Relaxed structures: AcAg2BS4

In AcAg2BS4, a fraction x of the S atoms was replaced by Se. Every composition used one cell of 8 atoms with 4 of these sites, and the atoms and the lattice relaxed.

AcAg2BS4 (I222), relaxed in vdW-DF2 (VASP):
{"group": "I222", "cell": {"a": 6.808, "b": 6.839, "c": 7.598}, "sites": [["Ac", "2d", 0, 0.5, 0], ["Ag", "4i", 0, 0, 0.2257], ["B", "2b", 0, 0.5, 0.5], ["S", "8k", 0.1687, 0.3296, 0.3555]]}

AcAg2BSeS3 (P1), relaxed in PBEsol (our DFT code):
8
Lattice="-3.2693 3.682 -3.3287 3.3117 3.7351 3.3473 3.2109 -3.698 -3.2889" pbc="T T T"
S 1.083 -1.107 -4.465
Ac 0.023 3.711 -3.253
Ag 3.183 -2.043 -3.24
Se 1.201 1.027 -2.126
S 2.127 4.797 -1.097
B 3.228 3.67 -0.008
Ag 0.085 5.889 -0.041
S 2.105 2.641 1.159

AcAg2BSeS3 (P1), relaxed in vdW-DF2 (VASP):
8
Lattice="-3.4902 3.7812 -3.4803 3.5636 3.8886 3.5306 3.3906 -3.8252 -3.4324" pbc="T T T"
S 1.079 -1.15 -4.634
Ag 3.369 -2.125 -3.37
Se 1.226 1.078 -2.227
S 2.343 4.991 -1.065
B 3.451 3.802 0.015
Ag 0.1 6.042 -0.003
Ac 3.493 0.055 0.06
S 2.323 2.739 1.202

AcAg2BSe2S2 (C2), relaxed in PBEsol (our DFT code):
{"group": "C2", "cell": {"a": 9.255, "b": 7.484, "c": 6.584, "beta": 133.48}, "sites": [["Ac", "2b", 0, 0.9982, 0.5], ["Ag", "2a", 0, 0.1875, 0], ["Ag", "2a", 0, 0.7772, 0], ["B", "2b", 0, 0.5159, 0.5], ["S", "4c", 0.1735, 0.6514, 0.4974], ["Se", "4c", 0.1732, 0.3592, 0.8589]]}

AcAg2BSe2S2 (C2), relaxed in vdW-DF2 (VASP):
{"group": "C2", "cell": {"a": 9.748, "b": 7.764, "c": 7.011, "beta": 133.8}, "sites": [["Ac", "2b", 0, 0.5057, 0.5], ["Ag", "2a", 0, 0.2203, 0], ["Ag", "2a", 0, 0.8035, 0], ["B", "2b", 0, 0.9826, 0.5], ["S", "4c", 0.1674, 0.8495, 0.4986], ["Se", "4c", 0.1783, 0.1445, 0.8479]]}

AcAg2BSe2S2 (C2), relaxed in HSE06 (our DFT code):
{"group": "C2", "cell": {"a": 9.435, "b": 7.567, "c": 6.751, "beta": 134.2}, "sites": [["Ac", "2b", 0, 0.9956, 0.5], ["Ag", "2a", 0, 0.2254, 0], ["Ag", "2a", 0, 0.7478, 0], ["B", "2b", 0, 0.5149, 0.5], ["S", "4c", 0.1712, 0.65, 0.4998], ["Se", "4c", 0.1751, 0.3582, 0.8527]]}

AcAg2BSe3S (P1), relaxed in PBEsol (our DFT code):
8
Lattice="-3.3236 3.7674 -3.4312 3.3665 3.7929 3.4172 3.2808 -3.7549 -3.3745" pbc="T T T"
S 1.127 -1.14 -4.556
Ac -0.022 3.792 -3.375
Ag 3.354 2.341 -3.337
Se 1.245 1.093 -2.225
Se 2.141 4.894 -1.197
Ag -0.047 1.598 -0.061
B 3.397 3.738 -0.029
Se 2.12 2.686 1.218

AcAg2BSe3S (P1), relaxed in vdW-DF2 (VASP):
8
Lattice="-3.5421 3.909 -3.5855 3.6201 3.9351 3.5388 3.5132 -3.8677 -3.5111" pbc="T T T"
S 1.142 -1.171 -4.697
Ag 3.62 2.401 -3.491
Se 1.279 1.179 -2.354
Se 2.364 5.103 -1.256
B 3.655 3.886 -0.059
Ac 3.567 0.061 -0.004
Ag -0.02 1.671 -0.05
Se 2.338 2.79 1.241

AcAg2BSe4 (I222), relaxed in PBEsol (our DFT code):
{"group": "I222", "cell": {"a": 6.707, "b": 6.895, "c": 7.636}, "sites": [["Ac", "2b", 0, 0.5, 0.5], ["Ag", "4i", 0, 0, 0.1984], ["B", "2d", 0, 0.5, 0], ["Se", "8k", 0.1836, 0.3251, 0.1481]]}

AcAg2BSe4 (I222), relaxed in vdW-DF2 (VASP):
{"group": "I222", "cell": {"a": 7.183, "b": 7.194, "c": 7.942}, "sites": [["Ac", "2d", 0, 0.5, 0], ["Ag", "4i", 0, 0, 0.2035], ["B", "2b", 0, 0.5, 0.5], ["Se", "8k", 0.1716, 0.3241, 0.3506]]}

AcAg2BSe4 (I222), relaxed in HSE06 (our DFT code):
{"group": "I222", "cell": {"a": 6.898, "b": 6.92, "c": 7.724}, "sites": [["Ac", "2b", 0, 0.5, 0.5], ["Ag", "4i", 0, 0, 0.2389], ["B", "2d", 0, 0.5, 0], ["Se", "8k", 0.1767, 0.3248, 0.1475]]}
